Relaxed structures: CsPbBr3

In CsPbBr3, every Cs atom was replaced by K or Rb. Each began in the structure of CsPbBr3, and the atoms and the lattice relaxed within its symmetry.

CsPbBr3 (R-3c), relaxed in HSE06 (our DFT code):
{"group": "R-3c", "cell": {"a": 8.456, "c": 20.118}, "sites": [["Br", "18e", 0, 0.4368, 0.25], ["Cs", "6a", 0, 0, 0.25], ["Pb", "6b", 0, 0, 0]]}

CsPbBr3 (R-3c), relaxed in PBEsol (our DFT code):
{"group": "R-3c", "cell": {"a": 8.352, "c": 19.589}, "sites": [["Br", "18e", 0, 0.4324, 0.25], ["Cs", "6a", 0, 0, 0.25], ["Pb", "6b", 0, 0, 0]]}

CsPbBr3 (R-3c), relaxed in mBEEF (VASP):
{"group": "R-3c", "cell": {"a": 8.478, "c": 20.096}, "sites": [["Br", "18e", 0, 0.439, 0.25], ["Cs", "6a", 0, 0, 0.25], ["Pb", "6b", 0, 0, 0]]}

KPbBr3 (R-3c), unstable to distortion according to a learned potential, relaxed in HSE06 (our DFT code):
{"group": "R-3c", "cell": {"a": 8.238, "c": 19.817}, "sites": [["Br", "18e", 0, 0.3968, 0.25], ["K", "6a", 0, 0, 0.25], ["Pb", "6b", 0, 0, 0]]}

KPbBr3 (R-3c), unstable to distortion according to a learned potential, relaxed in PBEsol (our DFT code):
{"group": "R-3c", "cell": {"a": 8.16, "c": 19.293}, "sites": [["Br", "18e", 0, 0.3956, 0.25], ["K", "6a", 0, 0, 0.25], ["Pb", "6b", 0, 0, 0]]}

KPbBr3 (R-3c), unstable to distortion according to a learned potential, relaxed in r2SCAN (our DFT code):
{"group": "R-3c", "cell": {"a": 8.245, "c": 19.466}, "sites": [["Br", "18e", 0, 0.3952, 0.25], ["K", "6a", 0, 0, 0.25], ["Pb", "6b", 0, 0, 0]]}

KPbBr3 (R-3c), unstable to distortion according to a learned potential, relaxed in mBEEF (VASP):
{"group": "R-3c", "cell": {"a": 8.262, "c": 19.565}, "sites": [["Br", "18e", 0, 0.3938, 0.25], ["K", "6a", 0, 0, 0.25], ["Pb", "6b", 0, 0, 0]]}

RbPbBr3 (R-3c), relaxed in HSE06 (our DFT code):
{"group": "R-3c", "cell": {"a": 8.357, "c": 19.852}, "sites": [["Br", "18e", 0, 0.4132, 0.25], ["Pb", "6b", 0, 0, 0], ["Rb", "6a", 0, 0, 0.25]]}

RbPbBr3 (R-3c), relaxed in PBEsol (our DFT code):
{"group": "R-3c", "cell": {"a": 8.267, "c": 19.343}, "sites": [["Br", "18e", 0, 0.4111, 0.25], ["Pb", "6b", 0, 0, 0], ["Rb", "6a", 0, 0, 0.25]]}

RbPbBr3 (R-3c), relaxed in r2SCAN (our DFT code):
{"group": "R-3c", "cell": {"a": 8.36, "c": 19.532}, "sites": [["Br", "18e", 0, 0.4119, 0.25], ["Pb", "6b", 0, 0, 0], ["Rb", "6a", 0, 0, 0.25]]}

RbPbBr3 (R-3c), relaxed in mBEEF (VASP):
{"group": "R-3c", "cell": {"a": 8.388, "c": 19.625}, "sites": [["Br", "18e", 0, 0.4114, 0.25], ["Pb", "6b", 0, 0, 0], ["Rb", "6a", 0, 0, 0.25]]}
